Relaxed structures: Ga8As7Sb

In Ga8As7Sb, one Ga atom in 16 (site 3 of 8) was replaced by Si, Fe or Zn. All runs used one cell of 32 atoms, in which the atoms and the lattice relaxed.

Ga8As7Sb (Pm), relaxed in r2SCAN:
{"group": "Pm", "cell": {"a": 9.644, "b": 4.039, "c": 9.648, "beta": 92.74}, "sites": [["As", "1a", 0.2696, 0, 0.1003], ["As", "1a", 0.7751, 0, 0.6046], ["As", "1a", 0.8532, 0, 0.0191], ["As", "1b", 0.0142, 0.5, 0.3486], ["As", "1b", 0.1005, 0.5, 0.7743], ["As", "1b", 0.5238, 0.5, 0.8597], ["As", "1b", 0.6065, 0.5, 0.2685], ["Ga", "1a", 0.081, 0, 0.9168], ["Ga", "1a", 0.1564, 0, 0.323], ["Ga", "1a", 0.5959, 0, 0.4135], ["Ga", "1a", 0.6679, 0, 0.8331], ["Ga", "1b", 0.3322, 0.5, 0.6833], ["Ga", "1b", 0.4167, 0.5, 0.0863], ["Ga", "1b", 0.8305, 0.5, 0.1619], ["Ga", "1b", 0.9198, 0.5, 0.5826], ["Sb", "1a", 0.3527, 0, 0.5203]]}

Ga8As7Sb (Pm), relaxed in PBEsol:
{"group": "Pm", "cell": {"a": 9.621, "b": 4.033, "c": 9.627, "beta": 92.76}, "sites": [["As", "1a", 0.2697, 0, 0.1], ["As", "1a", 0.7754, 0, 0.6048], ["As", "1a", 0.8532, 0, 0.0192], ["As", "1b", 0.0141, 0.5, 0.3486], ["As", "1b", 0.1005, 0.5, 0.7742], ["As", "1b", 0.5241, 0.5, 0.8599], ["As", "1b", 0.6062, 0.5, 0.2688], ["Ga", "1a", 0.0809, 0, 0.9167], ["Ga", "1a", 0.1562, 0, 0.3227], ["Ga", "1a", 0.596, 0, 0.4137], ["Ga", "1a", 0.6679, 0, 0.833], ["Ga", "1b", 0.3323, 0.5, 0.6834], ["Ga", "1b", 0.4166, 0.5, 0.0865], ["Ga", "1b", 0.8302, 0.5, 0.1618], ["Ga", "1b", 0.9199, 0.5, 0.5825], ["Sb", "1a", 0.3526, 0, 0.5201]]}

Si substituting for Ga (site 3 of 8) in Ga8As7Sb (Pm), 1 in 16, relaxed in r2SCAN:
32
Lattice="0 -8.1838 0 9.5873 0 0.0207 -0.449 4.0919 9.5689" pbc="T T T"
Ga 3.949 -6.121 0.789
Ga 3.949 -2.063 0.789
As 9.359 -4.092 1.367
As 9.319 0 1.426
Ga 7.968 -6.146 1.615
Ga 7.968 -2.038 1.615
As 3.683 0 2.127
As 3.714 -4.092 2.164
Ga 1.472 -4.092 3.177
Ga 1.443 0 3.176
As 6.85 -6.13 3.791
As 6.85 -2.054 3.791
Ga 5.467 0 3.841
Ga 5.45 -4.092 3.919
As 1.136 -6.141 4.533
As 1.136 -2.043 4.533
Ga 8.519 -2.06 5.626
Ga 8.519 2.06 5.626
Sb 4.246 -4.092 6.246
Sb 4.333 0 6.194
Ga 2.728 -2.011 6.39
Ga 2.728 2.011 6.39
As 8.284 -4.092 7.006
As 8.356 0 7.054
Ga 6.092 -4.092 8.096
Ga 6.121 0 8.118
As 1.702 -2.016 8.623
As 1.702 2.016 8.623
Ga 0.374 -4.092 8.79
Si 0.425 0 8.792
As 5.79 -2.048 9.436
As 5.79 2.048 9.436

Si substituting for Ga (site 3 of 8) in Ga8As7Sb (Pm), 1 in 16, relaxed in PBEsol:
32
Lattice="0 -8.1696 0 9.5699 0 0.0212 -0.4477 4.0848 9.5511" pbc="T T T"
Ga 3.943 -6.109 0.784
Ga 3.943 -2.061 0.784
As 9.341 -4.085 1.371
As 9.299 0 1.427
Ga 7.954 -6.132 1.615
Ga 7.954 -2.037 1.615
As 3.675 0 2.116
As 3.709 -4.085 2.159
Ga 1.474 -4.085 3.171
Ga 1.443 0 3.169
As 6.835 -6.119 3.788
As 6.835 -2.051 3.788
Ga 5.458 0 3.824
Ga 5.438 -4.085 3.916
As 1.132 -6.13 4.521
As 1.132 -2.039 4.521
Ga 8.503 -2.055 5.619
Ga 8.503 2.055 5.619
Sb 4.235 -4.085 6.24
Sb 4.335 0 6.179
Ga 2.722 -2.002 6.376
Ga 2.722 2.002 6.376
As 8.27 -4.085 6.992
As 8.343 0 7.039
Ga 6.083 -4.085 8.083
Ga 6.114 0 8.105
As 1.7 -2.014 8.607
As 1.7 2.014 8.607
Ga 0.369 -4.085 8.775
Si 0.422 0 8.779
As 5.782 -2.044 9.419
As 5.782 2.044 9.419

Fe substituting for Ga (site 3 of 8) in Ga8As7Sb (Pm), 1 in 16, spin-polarized, relaxed in r2SCAN:
32
Lattice="0 -8.0798 0 9.6382 0 0.0141 -0.4582 4.0399 9.6295" pbc="T T T"
Ga 3.987 -6.064 0.773
Ga 3.987 -2.016 0.773
As 9.403 -4.04 1.408
As 9.389 0 1.426
Ga 8.005 -6.055 1.643
Ga 8.005 -2.025 1.643
As 3.704 -4.04 2.167
As 3.707 0 2.172
Ga 1.447 -4.04 3.202
Ga 1.454 0 3.202
As 6.865 -6.058 3.799
As 6.865 -2.022 3.799
Ga 5.459 -4.04 3.892
Ga 5.466 0 3.899
As 1.134 -6.061 4.591
As 1.134 -2.019 4.591
Ga 8.531 -2.017 5.627
Ga 8.531 2.017 5.627
Sb 4.329 -4.04 6.247
Sb 4.324 0 6.244
Ga 2.738 -2.022 6.446
Ga 2.738 2.022 6.446
As 8.345 -4.04 7.045
As 8.361 0 7.052
Ga 6.147 -4.04 8.137
Ga 6.148 0 8.127
As 1.752 -2 8.678
As 1.752 2 8.678
Ga 0.395 -4.04 8.847
Fe 0.369 0 8.835
As 5.832 -2.017 9.501
As 5.832 2.017 9.501

Fe substituting for Ga (site 3 of 8) in Ga8As7Sb (Pm), 1 in 16, spin-polarized, relaxed in PBEsol:
32
Lattice="0 -8.0208 0 9.6231 0 0.0166 -0.4549 4.0104 9.6041" pbc="T T T"
Ga 3.979 -6.014 0.76
Ga 3.979 -2.007 0.76
As 9.423 -4.01 1.36
As 9.377 0 1.42
Ga 8.003 -5.998 1.638
Ga 8.003 -2.023 1.638
As 3.694 -4.01 2.168
As 3.693 0 2.155
Ga 1.434 -4.01 3.186
Ga 1.45 0 3.191
As 6.857 -6.011 3.791
As 6.857 -2.01 3.791
Ga 5.442 -4.01 3.886
Ga 5.456 0 3.867
As 1.123 -6.017 4.584
As 1.123 -2.004 4.584
Ga 8.51 -1.989 5.623
Ga 8.51 1.989 5.623
Sb 4.324 -4.01 6.247
Sb 4.333 0 6.22
Ga 2.711 -2 6.441
Ga 2.711 2 6.441
As 8.341 -4.01 7.032
As 8.384 0 7.078
Ga 6.152 -4.01 8.126
Ga 6.159 0 8.098
As 1.734 -1.93 8.665
As 1.734 1.93 8.665
Ga 0.417 -4.01 8.819
Fe 0.368 0 8.812
As 5.826 -1.996 9.482
As 5.826 1.996 9.482

Zn substituting for Ga (site 3 of 8) in Ga8As7Sb (Pm), 1 in 16, relaxed in r2SCAN:
32
Lattice="0 -8.0049 0 9.6807 0 0.0012 -0.4731 4.0025 9.6517" pbc="T T T"
Ga 4.004 -6.014 0.753
Ga 4.004 -1.991 0.753
As 9.445 -4.002 1.404
As 9.439 0 1.411
Ga 8.051 -5.985 1.64
Ga 8.051 -2.02 1.64
As 3.705 -4.002 2.162
As 3.72 0 2.179
Ga 1.434 -4.002 3.192
Ga 1.46 0 3.203
As 6.895 -6.006 3.79
As 6.895 -1.999 3.79
Ga 5.483 -4.002 3.859
Ga 5.481 0 3.895
As 1.116 -6.001 4.613
As 1.116 -2.004 4.613
Ga 8.544 -1.983 5.637
Ga 8.544 1.983 5.637
Sb 4.384 -4.002 6.233
Sb 4.344 0 6.25
Ga 2.693 -2.019 6.477
Ga 2.693 2.019 6.477
As 8.379 -4.002 7.058
As 8.374 0 7.06
Ga 6.183 0 8.127
Ga 6.185 -4.002 8.156
As 1.766 -1.983 8.695
As 1.766 1.983 8.695
Ga 0.406 -4.002 8.866
Zn 0.349 0 8.861
As 5.846 -1.995 9.525
As 5.846 1.995 9.525

Zn substituting for Ga (site 3 of 8) in Ga8As7Sb (Pm), 1 in 16, relaxed in PBEsol:
32
Lattice="0 -7.9864 0 9.6592 0 -0.0008 -0.4741 3.9932 9.6298" pbc="T T T"
Ga 3.997 -6 0.748
Ga 3.997 -1.987 0.748
As 9.428 -3.993 1.389
As 9.417 0 1.404
Ga 8.035 -5.97 1.638
Ga 8.035 -2.016 1.638
As 3.693 -3.993 2.153
As 3.709 0 2.171
Ga 1.431 -3.993 3.183
Ga 1.456 0 3.195
As 6.876 -5.992 3.782
Ga 5.466 -3.993 3.848
As 6.876 -1.995 3.782
Ga 5.465 0 3.885
As 1.109 -5.986 4.601
As 1.109 -2 4.601
Ga 8.521 -1.978 5.623
Ga 8.521 1.978 5.623
Sb 4.377 -3.993 6.219
Sb 4.333 0 6.236
Ga 2.685 -2.017 6.461
Ga 2.685 2.017 6.461
As 8.364 -3.993 7.041
As 8.361 0 7.048
Ga 6.173 -3.993 8.138
Ga 6.169 0 8.106
As 1.757 -1.971 8.676
As 1.757 1.971 8.676
Ga 0.408 -3.993 8.846
Zn 0.348 0 8.839
As 5.832 -1.989 9.505
As 5.832 1.989 9.505
